Relaxed structures: Ga2B2N3As

In Ga2B2N3As, every As atom was replaced by P or Sb. Each began in the structure of Ga2B2N3As, and the atoms and the lattice relaxed within its symmetry.

Ga2B2N3As (Pmm2), unstable to distortion according to a learned potential, relaxed in PBE+D3(BJ) (VASP):
{"group": "Pmm2", "cell": {"a": 2.684, "b": 2.917, "c": 11.778}, "sites": [["As", "1b", 0, 0.5, 0.974], ["B", "1a", 0, 0, 0.1126], ["B", "1d", 0.5, 0.5, 0.2598], ["Ga", "1a", 0, 0, 0.4388], ["Ga", "1d", 0.5, 0.5, 0.6609], ["N", "1b", 0, 0.5, 0.327], ["N", "1c", 0.5, 0, 0.1804], ["N", "1c", 0.5, 0, 0.5466]]}

Ga2B2N3P (Pmm2), unstable to distortion according to a learned potential, relaxed in PBE+D3(BJ) (VASP):
{"group": "Pmm2", "cell": {"a": 2.658, "b": 2.881, "c": 11.538}, "sites": [["B", "1a", 0, 0, 0.1043], ["B", "1d", 0.5, 0.5, 0.2559], ["Ga", "1a", 0, 0, 0.44], ["Ga", "1d", 0.5, 0.5, 0.6696], ["N", "1b", 0, 0.5, 0.3258], ["N", "1c", 0.5, 0, 0.1756], ["N", "1c", 0.5, 0, 0.5517], ["P", "1b", 0, 0.5, 0.9771]]}

Ga2B2N3Sb (Pmm2), unstable to distortion according to a learned potential, relaxed in PBE+D3(BJ) (VASP):
{"group": "Pmm2", "cell": {"a": 2.753, "b": 2.992, "c": 11.88}, "sites": [["B", "1a", 0, 0, 0.1216], ["B", "1d", 0.5, 0.5, 0.265], ["Ga", "1a", 0, 0, 0.4396], ["Ga", "1d", 0.5, 0.5, 0.6548], ["N", "1b", 0, 0.5, 0.329], ["N", "1c", 0.5, 0, 0.1854], ["N", "1c", 0.5, 0, 0.543], ["Sb", "1b", 0, 0.5, 0.9615]]}
